Relaxed structures: BaFeO3

In BaFeO3, one Fe atom in 6 (site 2 of 2) was replaced by Cl, Br or Ta. All runs used one cell of 30 atoms, in which the atoms and the lattice relaxed.

Cl substituting for Fe (site 2 of 2) in BaFeO3 (P63/mmc), 1 in 6, spin-polarized, relaxed in PBEsol:
30
Lattice="5.6162 0 0 -2.8081 4.8638 0 0 0 14.0173" pbc="T T T"
Fe 0 0 0.166
O 1.43 0.825 1.214
O 4.187 0.825 1.214
O 2.808 3.213 1.214
Ba 0 3.243 1.534
Fe 2.808 1.621 2.259
O 2.808 0.204 3.517
O 1.581 2.33 3.517
O 4.036 2.33 3.517
Ba 0 0 3.57
Fe 2.808 1.621 4.758
O 1.42 0.82 5.768
O 4.197 0.82 5.768
Ba 0 3.243 5.796
O 2.808 3.224 5.768
Fe 0 0 6.946
Ba 2.808 1.621 7.917
O 0 1.477 7.957
O -1.529 4.125 7.957
O 1.529 4.125 7.957
Cl 0 3.243 9.538
Ba 0 0 10.27
O -1.188 2.556 10.276
O 1.188 2.556 10.276
O 0 4.615 10.276
Fe 0 3.243 12.322
O 0 1.575 12.952
O -1.444 4.076 12.952
O 1.444 4.076 12.952
Ba 2.808 1.621 13.125

Cl substituting for Fe (site 2 of 2) in BaFeO3 (P63/mmc), 1 in 6, spin-polarized, relaxed in HSE06 (doubtful):
30
Lattice="5.7248 0 0 -2.8624 4.9578 0 0 0 14.335" pbc="T T T"
Fe 0 0 0.18
O 1.48 0.855 1.227
O 4.244 0.855 1.227
O 2.862 3.248 1.227
Ba 0 3.305 1.551
Fe 2.862 1.653 2.351
O 2.862 0.211 3.453
O 1.614 2.373 3.453
O 4.111 2.373 3.453
Ba 0 0 3.678
Fe 2.862 1.653 5.006
O 1.4 0.808 5.95
O 4.325 0.808 5.95
Ba 0 3.305 6.029
O 2.862 3.342 5.95
Fe 0 0 7.164
O 0 1.474 8.139
Ba 2.862 1.653 8.136
O -1.586 4.221 8.139
O 1.586 4.221 8.139
Cl 0 3.305 9.783
O -1.17 2.63 10.469
O 1.17 2.63 10.469
O 0 4.656 10.469
Ba 0 0 10.728
Fe 0 3.305 12.627
O 0 1.575 13.155
O -1.498 4.17 13.155
O 1.498 4.17 13.155
Ba 2.862 1.653 13.443

Br substituting for Fe (site 2 of 2) in BaFeO3 (P63/mmc), 1 in 6, spin-polarized, relaxed in PBEsol:
30
Lattice="5.6069 0 0 -2.8035 4.8557 0 0 0 13.7217" pbc="T T T"
Fe 0 0 0.042
O 1.439 0.831 1.146
O 4.167 0.831 1.146
O 2.803 3.194 1.146
Ba 0 3.237 1.267
Fe 2.803 1.619 2.144
Ba 0 0 3.388
O 2.803 0.194 3.421
O 1.57 2.331 3.421
O 4.037 2.331 3.421
Fe 2.803 1.619 4.661
Ba 0 3.237 5.541
O 1.428 0.824 5.693
O 4.179 0.824 5.693
O 2.803 3.207 5.693
Fe 0 0 6.704
O 0 1.584 7.955
Ba 2.803 1.619 7.99
O -1.432 4.064 7.955
O 1.432 4.064 7.955
Br 0 3.237 9.009
Ba 0 0 10.328
O -1.259 2.51 10.363
O 1.259 2.51 10.363
O 0 4.691 10.363
Fe 0 3.237 11.685
Ba 2.803 1.619 12.572
O 0 1.667 12.633
O -1.36 4.022 12.633
O 1.36 4.022 12.633

Ta substituting for Fe (site 2 of 2) in BaFeO3 (P63/mmc), 1 in 6, spin-polarized, relaxed in PBEsol:
30
Lattice="5.6306 0 0 -2.8153 4.8762 0 0 0 13.7512" pbc="T T T"
Fe 0 0 0.048
O 1.443 0.833 1.15
O 4.187 0.833 1.15
O 2.815 3.21 1.15
Ba 0 3.251 1.245
Fe 2.815 1.625 2.134
Ba 0 0 3.385
O 2.815 0.193 3.416
O 1.575 2.342 3.416
O 4.056 2.342 3.416
Fe 2.815 1.625 4.661
Ba 0 3.251 5.472
O 1.447 0.835 5.7
O 4.184 0.835 5.7
O 2.815 3.205 5.7
Fe 0 0 6.733
O 0 1.61 8.003
Ba 2.815 1.625 7.972
O -1.421 4.071 8.003
O 1.421 4.071 8.003
Ta 0 3.251 9.007
Ba 0 0 10.416
O -1.274 2.515 10.42
O 1.274 2.515 10.42
O 0 4.722 10.42
Fe 0 3.251 11.706
Ba 2.815 1.625 12.537
O 0 1.677 12.671
O -1.363 4.038 12.671
O 1.363 4.038 12.671

Ta substituting for Fe (site 2 of 2) in BaFeO3 (P63/mmc), 1 in 6, spin-polarized, relaxed in HSE06:
30
Lattice="5.718 0 0 -2.859 4.9519 0 0 0 13.9544" pbc="T T T"
O 1.519 0.877 1.266
O 4.198 0.877 1.266
O 2.859 3.197 1.266
Ba 0 3.301 1.266
Fe 2.859 1.651 2.185
Ba 0 0 3.482
O 2.859 0.238 3.513
O 1.635 2.357 3.513
O 4.083 2.357 3.513
Fe 2.859 1.651 4.785
Ba 0 3.301 5.624
O 1.509 0.871 5.74
O 4.209 0.871 5.74
O 2.859 3.21 5.74
Fe 0 0 6.986
O 0 1.652 8.032
O -1.429 4.126 8.032
O 1.429 4.126 8.032
Ba 2.859 1.651 8.183
Ta 0 3.301 9.178
O -1.318 2.54 10.404
O 1.318 2.54 10.404
O 0 4.823 10.404
Ba 0 0 10.547
Fe 0 3.301 11.923
Ba 2.859 1.651 12.663
O 0 1.634 12.903
O -1.444 4.135 12.903
O 1.444 4.135 12.903
Fe 0 0 13.898
